Relaxed structures: InSe

In InSe, one In atom in 14 (site 1 of 2) was replaced by Ca or Lu. All runs used one cell of 28 atoms, in which the atoms and the lattice relaxed.

InSe (R3m), relaxed in rev-vdW-DF2 (CP2K):
{"group": "R3m", "cell": {"a": 4.073, "c": 25.465}, "sites": [["In", "3a", 0, 0, 0.1096], ["In", "3a", 0, 0, 0.9988], ["Se", "3a", 0, 0, 0.2811], ["Se", "3a", 0, 0, 0.494]]}

Ca substituting for In (site 1 of 2) in InSe (R3m), 1 in 14, relaxed in r2SCAN+D3(BJ) (our DFT code) (doubtful):
{"group": "R3", "cell": {"a": 10.682, "c": 25.288}, "sites": [["Ca", "3a", 0, 0, 0.9031], ["In", "3a", 0, 0, 0.0772], ["In", "9b", 0.0466, 0.2381, 0.7776], ["In", "9b", 0.0475, 0.2305, 0.6682], ["In", "9b", 0.1418, 0.7014, 0.0043], ["In", "9b", 0.1521, 0.7173, 0.1145], ["Se", "3a", 0, 0, 0.2836], ["Se", "3a", 0, 0, 0.5023], ["Se", "9b", 0.0436, 0.2238, 0.1527], ["Se", "9b", 0.0488, 0.2253, 0.9754], ["Se", "9b", 0.1424, 0.7164, 0.2838], ["Se", "9b", 0.1433, 0.7135, 0.4965]]}

Ca substituting for In (site 1 of 2) in InSe (R3m), 1 in 14, relaxed in rVV10 (our DFT code):
{"group": "R3", "cell": {"a": 10.993, "c": 24.901}, "sites": [["Ca", "3a", 0, 0, 0.9102], ["In", "3a", 0, 0, 0.0841], ["In", "9b", 0.0457, 0.2329, 0.6674], ["In", "9b", 0.0473, 0.2415, 0.7804], ["In", "9b", 0.1403, 0.7035, 0.0033], ["In", "9b", 0.1507, 0.7202, 0.1172], ["Se", "3a", 0, 0, 0.2841], ["Se", "3a", 0, 0, 0.5041], ["Se", "9b", 0.0434, 0.2245, 0.1595], ["Se", "9b", 0.0552, 0.2552, 0.958], ["Se", "9b", 0.1411, 0.7123, 0.283], ["Se", "9b", 0.1443, 0.7132, 0.4987]]}

Ca substituting for In (site 1 of 2) in InSe (R3m), 1 in 14, relaxed in r2SCAN+rVV10 (our DFT code):
{"group": "R3", "cell": {"a": 10.672, "c": 25.275}, "sites": [["Ca", "3a", 0, 0, 0.0969], ["In", "3a", 0, 0, 0.9235], ["In", "9b", 0.0342, 0.8085, 0.6623], ["In", "9b", 0.0507, 0.819, 0.5521], ["In", "9b", 0.1419, 0.4287, 0.889], ["In", "9b", 0.1507, 0.4365, 0.9985], ["Se", "3a", 0, 0, 0.4973], ["Se", "3a", 0, 0, 0.7169], ["Se", "9b", 0.047, 0.8098, 0.1699], ["Se", "9b", 0.0499, 0.809, 0.3832], ["Se", "9b", 0.1534, 0.4433, 0.514], ["Se", "9b", 0.1571, 0.4416, 0.691]]}

Ca substituting for In (site 1 of 2) in InSe (R3m), 1 in 14, relaxed in HSE06+D3(BJ) (our DFT code):
{"group": "R3", "cell": {"a": 10.572, "c": 24.654}, "sites": [["Ca", "3a", 0, 0, 0.0974], ["In", "3a", 0, 0, 0.9249], ["In", "9b", 0.0329, 0.8094, 0.6634], ["In", "9b", 0.0519, 0.821, 0.5513], ["In", "9b", 0.1422, 0.4287, 0.8882], ["In", "9b", 0.1524, 0.4378, 0.9996], ["Se", "3a", 0, 0, 0.4947], ["Se", "3a", 0, 0, 0.7204], ["Se", "9b", 0.0476, 0.8086, 0.1685], ["Se", "9b", 0.0509, 0.8091, 0.3856], ["Se", "9b", 0.1541, 0.4444, 0.5125], ["Se", "9b", 0.1587, 0.4434, 0.6899]]}

Lu substituting for In (site 1 of 2) in InSe (R3m), 1 in 14, relaxed in r2SCAN+D3(BJ) (our DFT code):
{"group": "R3", "cell": {"a": 10.687, "c": 25.496}, "sites": [["In", "3a", 0, 0, 0.0982], ["In", "9b", 0.0451, 0.2343, 0.6685], ["In", "9b", 0.0476, 0.2411, 0.7778], ["In", "9b", 0.1412, 0.7084, 0.0021], ["In", "9b", 0.1439, 0.7169, 0.1114], ["Lu", "3a", 0, 0, 0.9781], ["Se", "3a", 0, 0, 0.2852], ["Se", "3a", 0, 0, 0.4934], ["Se", "9b", 0.0468, 0.2311, 0.1577], ["Se", "9b", 0.0532, 0.2595, 0.9484], ["Se", "9b", 0.142, 0.7116, 0.2848], ["Se", "9b", 0.1431, 0.7138, 0.4928]]}

Lu substituting for In (site 1 of 2) in InSe (R3m), 1 in 14, relaxed in rVV10 (our DFT code):
{"group": "R3", "cell": {"a": 10.962, "c": 25.058}, "sites": [["In", "3a", 0, 0, 0.0957], ["In", "9b", 0.0457, 0.2335, 0.667], ["In", "9b", 0.0478, 0.2411, 0.7802], ["In", "9b", 0.1408, 0.7063, 0.0007], ["In", "9b", 0.1439, 0.7164, 0.114], ["Lu", "3a", 0, 0, 0.9717], ["Se", "3a", 0, 0, 0.2816], ["Se", "3a", 0, 0, 0.4976], ["Se", "9b", 0.0465, 0.2284, 0.1597], ["Se", "9b", 0.0538, 0.26, 0.9464], ["Se", "9b", 0.1426, 0.7124, 0.2815], ["Se", "9b", 0.1437, 0.714, 0.4967]]}

Lu substituting for In (site 1 of 2) in InSe (R3m), 1 in 14, relaxed in r2SCAN+rVV10 (our DFT code):
{"group": "R3", "cell": {"a": 10.676, "c": 25.438}, "sites": [["In", "3a", 0, 0, 0.0981], ["In", "9b", 0.0451, 0.2343, 0.6684], ["In", "9b", 0.0476, 0.2411, 0.778], ["In", "9b", 0.1412, 0.7083, 0.002], ["In", "9b", 0.1438, 0.7168, 0.1116], ["Lu", "3a", 0, 0, 0.9776], ["Se", "3a", 0, 0, 0.2848], ["Se", "3a", 0, 0, 0.4939], ["Se", "9b", 0.0468, 0.2308, 0.1581], ["Se", "9b", 0.0533, 0.2599, 0.9479], ["Se", "9b", 0.142, 0.7116, 0.2844], ["Se", "9b", 0.1431, 0.7139, 0.4933]]}

Lu substituting for In (site 1 of 2) in InSe (R3m), 1 in 14, relaxed in HSE06+D3(BJ) (our DFT code):
{"group": "R3", "cell": {"a": 10.606, "c": 24.516}, "sites": [["In", "3a", 0, 0, 0.0943], ["In", "9b", 0.0444, 0.2327, 0.6676], ["In", "9b", 0.0478, 0.2409, 0.7801], ["In", "9b", 0.1403, 0.7051, 0.0013], ["In", "9b", 0.1433, 0.7151, 0.114], ["Lu", "3a", 0, 0, 0.9689], ["Se", "3a", 0, 0, 0.2821], ["Se", "3a", 0, 0, 0.4981], ["Se", "9b", 0.0469, 0.2269, 0.159], ["Se", "9b", 0.0555, 0.2667, 0.946], ["Se", "9b", 0.1417, 0.7108, 0.2818], ["Se", "9b", 0.1444, 0.714, 0.4975]]}

Lu substituting for In (site 1 of 2) in InSe (R3m), 1 in 14, relaxed in rev-vdW-DF2 (CP2K):
{"group": "R3", "cell": {"a": 10.812, "c": 25.569}, "sites": [["In", "3a", 0, 0, 0.0989], ["In", "9b", 0.047, 0.2356, 0.6678], ["In", "9b", 0.0479, 0.2415, 0.7783], ["In", "9b", 0.1412, 0.7089, 0.0014], ["In", "9b", 0.1441, 0.7174, 0.1119], ["Lu", "3a", 0, 0, 0.9792], ["Se", "3a", 0, 0, 0.2831], ["Se", "3a", 0, 0, 0.4951], ["Se", "9b", 0.0468, 0.231, 0.1599], ["Se", "9b", 0.0525, 0.2557, 0.9465], ["Se", "9b", 0.143, 0.7141, 0.4944], ["Se", "9b", 0.1431, 0.7134, 0.2828]]}
